Relaxed structures: Pb2CdSeTe2

In Pb2CdSeTe2, every Cd atom was replaced by Mg, Zn, Sn or Hg. Each began in the structure of Pb2CdSeTe2, and the atoms and the lattice relaxed within its symmetry.

Pb2MgSeTe2 (P-3m1), held on the lattice of Pb2CdSeTe2, relaxed in PBE:
{"group": "P-3m1", "cell": {"a": 4.463, "c": 10.878}, "sites": [["Mg", "1b", 0, 0, 0.5], ["Pb", "2d", "1/3", "2/3", 0.8381], ["Se", "1a", 0, 0, 0], ["Te", "2d", "1/3", "2/3", 0.3511]]}
